Relaxed structures: Pt3Pb

In Pt3Pb, every Pb atom was replaced by Ti, Ga or Sn. Each began in the structure of Pt3Pb, and the atoms and the lattice relaxed within its symmetry.

Pt3Pb (Pm-3m), relaxed in optB88-vdW (VASP):
{"group": "Pm-3m", "cell": {"a": 4.139}, "sites": [["Pb", "1a", 0, 0, 0], ["Pt", "3c", 0, 0.5, 0.5]]}

Pt3Pb (Pm-3m), relaxed in LAK (VASP):
{"group": "Pm-3m", "cell": {"a": 4.187}, "sites": [["Pb", "1a", 0, 0, 0], ["Pt", "3c", 0, 0.5, 0.5]]}

Pt3Pb (Pm-3m), relaxed in sX-LDA (VASP):
{"group": "Pm-3m", "cell": {"a": 4.044}, "sites": [["Pb", "1a", 0, 0, 0], ["Pt", "3c", 0, 0.5, 0.5]]}

Pt3Pb (Pm-3m), relaxed in WC (SIESTA):
{"group": "Pm-3m", "cell": {"a": 4.098}, "sites": [["Pb", "1a", 0, 0, 0], ["Pt", "3c", 0, 0.5, 0.5]]}

Pt3Ti (Pm-3m), relaxed in sX-LDA (VASP):
{"group": "Pm-3m", "cell": {"a": 3.865}, "sites": [["Pt", "3c", 0, 0.5, 0.5], ["Ti", "1a", 0, 0, 0]]}

Pt3Ti (Pm-3m), relaxed in WC (SIESTA):
{"group": "Pm-3m", "cell": {"a": 3.907}, "sites": [["Pt", "3c", 0, 0.5, 0.5], ["Ti", "1a", 0, 0, 0]]}

Pt3Ga (Pm-3m), unstable to distortion according to a learned potential, relaxed in BEEF-vdW (VASP):
{"group": "Pm-3m", "cell": {"a": 3.964}, "sites": [["Ga", "1a", 0, 0, 0], ["Pt", "3c", 0, 0.5, 0.5]]}

Pt3Ga (Pm-3m), unstable to distortion according to a learned potential, relaxed in LAK (VASP):
{"group": "Pm-3m", "cell": {"a": 3.959}, "sites": [["Ga", "1a", 0, 0, 0], ["Pt", "3c", 0, 0.5, 0.5]]}

Pt3Ga (Pm-3m), unstable to distortion according to a learned potential, relaxed in sX-LDA (VASP):
{"group": "Pm-3m", "cell": {"a": 3.866}, "sites": [["Ga", "1a", 0, 0, 0], ["Pt", "3c", 0, 0.5, 0.5]]}

Pt3Ga (Pm-3m), unstable to distortion according to a learned potential, relaxed in WC (SIESTA):
{"group": "Pm-3m", "cell": {"a": 3.909}, "sites": [["Ga", "1a", 0, 0, 0], ["Pt", "3c", 0, 0.5, 0.5]]}

Pt3Sn (Pm-3m), relaxed in sX-LDA (VASP):
{"group": "Pm-3m", "cell": {"a": 3.98}, "sites": [["Pt", "3c", 0, 0.5, 0.5], ["Sn", "1a", 0, 0, 0]]}

Pt3Ga (Pm-3m), held on the lattice of Pt3Pb, relaxed in r2SCAN (our DFT code):
{"group": "Pm-3m", "cell": {"a": 4.093}, "sites": [["Ga", "1a", 0, 0, 0], ["Pt", "3c", 0, 0.5, 0.5]]}

Pt3Ga (Pm-3m), held on the lattice of Pt3Pb, relaxed in PBEsol (our DFT code):
{"group": "Pm-3m", "cell": {"a": 4.068}, "sites": [["Ga", "1a", 0, 0, 0], ["Pt", "3c", 0, 0.5, 0.5]]}

Pt3Ga (Pm-3m), held on the lattice of Pt3Pb, relaxed in BEEF-vdW (VASP):
{"group": "Pm-3m", "cell": {"a": 4.163}, "sites": [["Ga", "1a", 0, 0, 0], ["Pt", "3c", 0, 0.5, 0.5]]}

Pt3Ga (Pm-3m), held on the lattice of Pt3Pb, relaxed in LAK (VASP):
{"group": "Pm-3m", "cell": {"a": 4.187}, "sites": [["Ga", "1a", 0, 0, 0], ["Pt", "3c", 0, 0.5, 0.5]]}

Pt3Ga (Pm-3m), held on the lattice of Pt3Pb, relaxed in HSE06 (our DFT code):
{"group": "Pm-3m", "cell": {"a": 4.077}, "sites": [["Ga", "1a", 0, 0, 0], ["Pt", "3c", 0, 0.5, 0.5]]}

Pt3Ga (Pm-3m), held on the lattice of Pt3Pb, relaxed in WC (SIESTA):
{"group": "Pm-3m", "cell": {"a": 4.098}, "sites": [["Ga", "1a", 0, 0, 0], ["Pt", "3c", 0, 0.5, 0.5]]}
